Relaxed structures: MgSc2Mn

Films of MgSc2Mn with (110) faces were cut to different thicknesses. Each has the bulk's composition, and bare surfaces. Indices refer to the conventional cell of the ordered crystal (P4/mmm). The in-plane lattice was held at the bulk's, and all atoms relaxed.

The (110) surface of MgSc2Mn (P4/mmm), 4.5 Å film, spin-polarized, relaxed in PBEsol:
8
Lattice="7.745 0 0 0 4.4592 0 0 0 15.2306" pbc="T T F"
Sc 2.274 2.23 6.407
Sc 5.471 2.23 6.407
Mg 0 0 6.615
Mn 3.873 0 6.949
Mn 3.873 2.23 8.281
Mg 0 2.23 8.616
Sc 2.274 0 8.824
Sc 5.471 0 8.824

The (110) surface of MgSc2Mn (P4/mmm), 6.7 Å film, spin-polarized, relaxed in PBEsol:
12
Lattice="7.745 0 0 0 4.4592 0 0 0 17.4612" pbc="T T F"
Mg 0 0 6.44
Sc 2.346 2.23 6.458
Sc 5.399 2.23 6.458
Mn 3.873 0 6.953
Sc 2.086 0 8.731
Sc 5.659 0 8.731
Mg 0 2.23 8.731
Mn 3.873 2.23 8.731
Mn 3.873 0 10.509
Mg 0 0 11.021
Sc 2.346 2.23 11.003
Sc 5.399 2.23 11.003

The (110) surface of MgSc2Mn (P4/mmm), 8.9 Å film, spin-polarized, relaxed in PBEsol:
16
Lattice="7.745 0 0 0 4.4592 0 0 0 19.6918" pbc="T T F"
Sc 2.309 2.23 6.374
Sc 5.436 2.23 6.374
Mg 0 0 6.513
Mn 3.873 0 6.856
Mn 3.873 2.23 8.459
Mg 0 2.23 8.643
Sc 2.289 0 8.778
Sc 5.456 0 8.778
Sc 2.289 2.23 10.914
Sc 5.456 2.23 10.914
Mg 0 0 11.049
Mn 3.873 0 11.232
Mn 3.873 2.23 12.835
Mg 0 2.23 13.179
Sc 2.309 0 13.318
Sc 5.436 0 13.318
